Relaxed structures: Zn4SeS2Te

In Zn4SeS2Te, a fraction x of the Zn atoms was replaced by Cd. Every composition used one cell of 8 atoms with 4 of these sites, and the atoms and the lattice relaxed.

Zn4SeS2Te (Cm), relaxed in r2SCAN+D3(BJ)-ATM:
{"group": "Cm", "cell": {"a": 14.744, "b": 3.972, "c": 6.862, "beta": 117.71}, "sites": [["S", "2a", 0.0576, 0.5, 0.2257], ["S", "2a", 0.066, 0, 0.7332], ["Se", "2a", 0.3139, 0.5, 0.1484], ["Te", "2a", 0.3147, 0, 0.645], ["Zn", "2a", 0.0048, 0, 0.3417], ["Zn", "2a", 0.0135, 0.5, 0.8444], ["Zn", "2a", 0.235, 0.5, 0.3888], ["Zn", "2a", 0.2446, 0, 0.9228]]}

Zn4SeS2Te (Cm), relaxed in HISS:
{"group": "Cm", "cell": {"a": 14.795, "b": 3.987, "c": 6.894, "beta": 117.73}, "sites": [["S", "2a", 0.0581, 0.5, 0.2259], ["S", "2a", 0.0657, 0, 0.7329], ["Se", "2a", 0.3136, 0.5, 0.1481], ["Te", "2a", 0.3145, 0, 0.6452], ["Zn", "2a", 0.0047, 0, 0.3411], ["Zn", "2a", 0.0132, 0.5, 0.8443], ["Zn", "2a", 0.2357, 0.5, 0.3897], ["Zn", "2a", 0.2445, 0, 0.9228]]}

Zn3CdSeS2Te (Cm), relaxed in HSE06:
{"group": "Cm", "cell": {"a": 15.163, "b": 4.088, "c": 7.093, "beta": 117.86}, "sites": [["Cd", "2a", 0.004, 0, 0.3393], ["S", "2a", 0.0652, 0, 0.7464], ["S", "2a", 0.0661, 0.5, 0.2186], ["Se", "2a", 0.3051, 0.5, 0.1366], ["Te", "2a", 0.3148, 0, 0.6487], ["Zn", "2a", 0.0132, 0.5, 0.8474], ["Zn", "2a", 0.2408, 0, 0.9181], ["Zn", "2a", 0.2409, 0.5, 0.3949]]}

Zn3CdSeS2Te (Cm), relaxed in PBEsol:
{"group": "Cm", "cell": {"a": 14.993, "b": 4.035, "c": 7.004, "beta": 117.82}, "sites": [["Cd", "2a", 0.0039, 0, 0.3399], ["S", "2a", 0.0652, 0, 0.7473], ["S", "2a", 0.0663, 0.5, 0.2181], ["Se", "2a", 0.305, 0.5, 0.1363], ["Te", "2a", 0.3151, 0, 0.6491], ["Zn", "2a", 0.0132, 0.5, 0.847], ["Zn", "2a", 0.2406, 0, 0.9176], ["Zn", "2a", 0.2406, 0.5, 0.3948]]}

Zn3CdSeS2Te (Cm), relaxed in r2SCAN:
{"group": "Cm", "cell": {"a": 15.099, "b": 4.066, "c": 7.06, "beta": 117.83}, "sites": [["Cd", "2a", 0.0038, 0, 0.3398], ["S", "2a", 0.0655, 0, 0.748], ["S", "2a", 0.0666, 0.5, 0.2177], ["Se", "2a", 0.3046, 0.5, 0.136], ["Te", "2a", 0.3149, 0, 0.6487], ["Zn", "2a", 0.0131, 0.5, 0.8473], ["Zn", "2a", 0.2407, 0, 0.9178], ["Zn", "2a", 0.2408, 0.5, 0.3947]]}

Zn3CdSeS2Te (Cm), relaxed in r2SCAN+D3(BJ)-ATM:
{"group": "Cm", "cell": {"a": 15.038, "b": 4.048, "c": 7.03, "beta": 117.81}, "sites": [["Cd", "2a", 0.0038, 0, 0.3401], ["S", "2a", 0.0655, 0, 0.7481], ["S", "2a", 0.0665, 0.5, 0.2176], ["Se", "2a", 0.3047, 0.5, 0.136], ["Te", "2a", 0.315, 0, 0.6487], ["Zn", "2a", 0.0131, 0.5, 0.8471], ["Zn", "2a", 0.2407, 0.5, 0.3946], ["Zn", "2a", 0.2407, 0, 0.9177]]}

Zn2Cd2SeS2Te (Cm), relaxed in PBEsol:
{"group": "Cm", "cell": {"a": 15.278, "b": 4.111, "c": 7.146, "beta": 117.8}, "sites": [["Cd", "2a", 0.26, 0.5, 0.4381], ["Cd", "2a", 0.4901, 0.5, 0.3236], ["S", "2a", 0.4325, 0, 0.0802], ["S", "2a", 0.4454, 0.5, 0.6298], ["Se", "2a", 0.1852, 0, 0.5321], ["Te", "2a", 0.1859, 0.5, 0.0074], ["Zn", "2a", 0.26, 0, 0.9129], ["Zn", "2a", 0.4909, 0, 0.8258]]}

Zn2Cd2SeS2Te (Cm), relaxed in r2SCAN:
{"group": "Cm", "cell": {"a": 15.395, "b": 4.144, "c": 7.211, "beta": 117.82}, "sites": [["Cd", "2a", 0.01, 0, 0.6769], ["Cd", "2a", 0.2401, 0, 0.5611], ["S", "2a", 0.0545, 0, 0.3698], ["S", "2a", 0.0678, 0.5, 0.9213], ["Se", "2a", 0.3148, 0.5, 0.4674], ["Te", "2a", 0.3137, 0, 0.9917], ["Zn", "2a", 0.0087, 0.5, 0.1738], ["Zn", "2a", 0.2404, 0.5, 0.0879]]}

Zn2Cd2SeS2Te (Cm), relaxed in r2SCAN+D3(BJ)-ATM:
{"group": "Cm", "cell": {"a": 15.332, "b": 4.124, "c": 7.18, "beta": 117.81}, "sites": [["Cd", "2a", 0.0104, 0, 0.6773], ["Cd", "2a", 0.2399, 0, 0.5607], ["S", "2a", 0.0543, 0, 0.3695], ["S", "2a", 0.0678, 0.5, 0.9216], ["Se", "2a", 0.3152, 0.5, 0.4676], ["Te", "2a", 0.3137, 0, 0.9914], ["Zn", "2a", 0.0086, 0.5, 0.1739], ["Zn", "2a", 0.2403, 0.5, 0.0879]]}

Zn2Cd2SeS2Te (Cm), relaxed in HISS:
{"group": "Cm", "cell": {"a": 15.365, "b": 4.136, "c": 7.188, "beta": 117.85}, "sites": [["Cd", "2a", 0.009, 0, 0.6756], ["Cd", "2a", 0.2407, 0, 0.5624], ["S", "2a", 0.0555, 0, 0.3721], ["S", "2a", 0.0672, 0.5, 0.9186], ["Se", "2a", 0.3142, 0.5, 0.4676], ["Te", "2a", 0.314, 0, 0.9922], ["Zn", "2a", 0.0093, 0.5, 0.1744], ["Zn", "2a", 0.2401, 0.5, 0.0871]]}

ZnCd3SeS2Te (Cm), relaxed in PBEsol:
{"group": "Cm", "cell": {"a": 15.66, "b": 4.174, "c": 7.238, "beta": 117.46}, "sites": [["Cd", "2a", 0.0052, 0, 0.3411], ["Cd", "2a", 0.238, 0.5, 0.3932], ["Cd", "2a", 0.2389, 0, 0.9144], ["S", "2a", 0.0575, 0, 0.7402], ["S", "2a", 0.0578, 0.5, 0.2094], ["Se", "2a", 0.3154, 0.5, 0.146], ["Te", "2a", 0.3242, 0, 0.6579], ["Zn", "2a", 0.013, 0.5, 0.848]]}

ZnCd3SeS2Te (Cm), relaxed in r2SCAN:
{"group": "Cm", "cell": {"a": 15.795, "b": 4.212, "c": 7.307, "beta": 117.48}, "sites": [["Cd", "2a", 0.0051, 0, 0.341], ["Cd", "2a", 0.2383, 0.5, 0.393], ["Cd", "2a", 0.2392, 0, 0.915], ["S", "2a", 0.0576, 0, 0.7409], ["S", "2a", 0.0579, 0.5, 0.2087], ["Se", "2a", 0.3154, 0.5, 0.146], ["Te", "2a", 0.324, 0, 0.6575], ["Zn", "2a", 0.0125, 0.5, 0.8479]]}

ZnCd3SeS2Te (Cm), relaxed in r2SCAN+D3(BJ)-ATM:
{"group": "Cm", "cell": {"a": 15.733, "b": 4.191, "c": 7.272, "beta": 117.43}, "sites": [["Cd", "2a", 0.0053, 0, 0.3417], ["Cd", "2a", 0.2379, 0.5, 0.3925], ["Cd", "2a", 0.2391, 0, 0.9147], ["S", "2a", 0.0576, 0, 0.741], ["S", "2a", 0.0576, 0.5, 0.2085], ["Se", "2a", 0.3157, 0.5, 0.1462], ["Te", "2a", 0.3242, 0, 0.6576], ["Zn", "2a", 0.0126, 0.5, 0.8477]]}

Cd4SeS2Te (Cm), relaxed in HSE06:
{"group": "Cm", "cell": {"a": 16.006, "b": 4.329, "c": 7.485, "beta": 117.83}, "sites": [["Cd", "2a", 0.0046, 0, 0.3413], ["Cd", "2a", 0.0132, 0.5, 0.8435], ["Cd", "2a", 0.236, 0.5, 0.3916], ["Cd", "2a", 0.2458, 0, 0.9233], ["S", "2a", 0.0566, 0.5, 0.2244], ["S", "2a", 0.0651, 0, 0.7314], ["Se", "2a", 0.3138, 0.5, 0.1489], ["Te", "2a", 0.3149, 0, 0.6457]]}

Cd4SeS2Te (Cm), relaxed in PBEsol:
{"group": "Cm", "cell": {"a": 15.84, "b": 4.283, "c": 7.398, "beta": 117.78}, "sites": [["Cd", "2a", 0.0047, 0, 0.3422], ["Cd", "2a", 0.0138, 0.5, 0.8438], ["Cd", "2a", 0.2348, 0.5, 0.3905], ["Cd", "2a", 0.2462, 0, 0.9233], ["S", "2a", 0.0556, 0.5, 0.2239], ["S", "2a", 0.0655, 0, 0.732], ["Se", "2a", 0.3141, 0.5, 0.1495], ["Te", "2a", 0.3153, 0, 0.645]]}

Cd4SeS2Te (Cm), relaxed in r2SCAN:
{"group": "Cm", "cell": {"a": 15.98, "b": 4.326, "c": 7.471, "beta": 117.8}, "sites": [["Cd", "2a", 0.0045, 0, 0.342], ["Cd", "2a", 0.0138, 0.5, 0.8439], ["Cd", "2a", 0.2351, 0.5, 0.3906], ["Cd", "2a", 0.2463, 0, 0.9235], ["S", "2a", 0.0558, 0.5, 0.2241], ["S", "2a", 0.0655, 0, 0.732], ["Se", "2a", 0.3139, 0.5, 0.149], ["Te", "2a", 0.3151, 0, 0.6448]]}

Cd4SeS2Te (Cm), relaxed in r2SCAN+D3(BJ)-ATM:
{"group": "Cm", "cell": {"a": 15.912, "b": 4.307, "c": 7.435, "beta": 117.77}, "sites": [["Cd", "2a", 0.0045, 0, 0.3424], ["Cd", "2a", 0.014, 0.5, 0.8439], ["Cd", "2a", 0.2346, 0.5, 0.3902], ["Cd", "2a", 0.2466, 0, 0.9235], ["S", "2a", 0.0553, 0.5, 0.2239], ["S", "2a", 0.0657, 0, 0.7322], ["Se", "2a", 0.314, 0.5, 0.1493], ["Te", "2a", 0.3153, 0, 0.6446]]}

Cd4SeS2Te (Cm), relaxed in HISS:
{"group": "Cm", "cell": {"a": 15.919, "b": 4.304, "c": 7.442, "beta": 117.82}, "sites": [["Cd", "2a", 0.0046, 0, 0.3412], ["Cd", "2a", 0.0133, 0.5, 0.8435], ["Cd", "2a", 0.2359, 0.5, 0.3915], ["Cd", "2a", 0.2458, 0, 0.9234], ["S", "2a", 0.0566, 0.5, 0.2244], ["S", "2a", 0.0652, 0, 0.7314], ["Se", "2a", 0.3138, 0.5, 0.1489], ["Te", "2a", 0.3149, 0, 0.6457]]}
